Relaxed structures: CsFe2SiAs

In CsFe2SiAs, the spins of the Fe atoms were started parallel, alternating in sign from one plane of Fe to the next, or absent. The atoms, the lattice and the sizes of the moments relaxed in each state.

CsFe2SiAs (I4mm), spins ferromagnetic, relaxed in PBEsol (GPAW):
{"group": "I4mm", "cell": {"a": 3.675, "c": 15.47}, "sites": [["As", "2a", 0, 0, 0.3427], ["Cs", "2a", 0, 0, 0.9997], ["Fe", "4b", 0, 0.5, 0.2484], ["Si", "2a", 0, 0, 0.6607]]}

CsFe2SiAs (I4mm), spins alternating (001) planes, relaxed in PBEsol (GPAW) (doubtful):
{"group": "I4mm", "cell": {"a": 3.67, "c": 15.494}, "sites": [["As", "2a", 0, 0, 0.6572], ["Cs", "2a", 0, 0, 0.0002], ["Fe", "4b", 0, 0.5, 0.2516], ["Si", "2a", 0, 0, 0.3395]]}

CsFe2SiAs (I4mm), spins alternating (100) planes, relaxed in PBEsol (GPAW):
{"group": "I4mm", "cell": {"a": 3.966, "c": 14.06}, "sites": [["As", "2a", 0, 0, 0.6674], ["Cs", "2a", 0, 0, 0.0011], ["Fe", "4b", 0, 0.5, 0.2528], ["Si", "2a", 0, 0, 0.3259]]}

CsFe2SiAs (started in I4mm), spins alternating (110) planes, relaxed in PBEsol (GPAW):
{"group": "Fmm2", "cell": {"a": 5.578, "b": 5.601, "c": 13.983}, "sites": [["As", "4a", 0, 0, 0.3304], ["Cs", "4a", 0, 0, 0.9989], ["Fe", "8b", 0.25, 0.25, 0.2478], ["Si", "4a", 0, 0, 0.6752]]}

CsFe2SiAs (I4mm), no spin, relaxed in PBEsol (GPAW):
{"group": "I4mm", "cell": {"a": 3.973, "c": 13.836}, "sites": [["As", "2a", 0, 0, 0.3288], ["Cs", "2a", 0, 0, 0.999], ["Fe", "4b", 0, 0.5, 0.2477], ["Si", "2a", 0, 0, 0.6769]]}
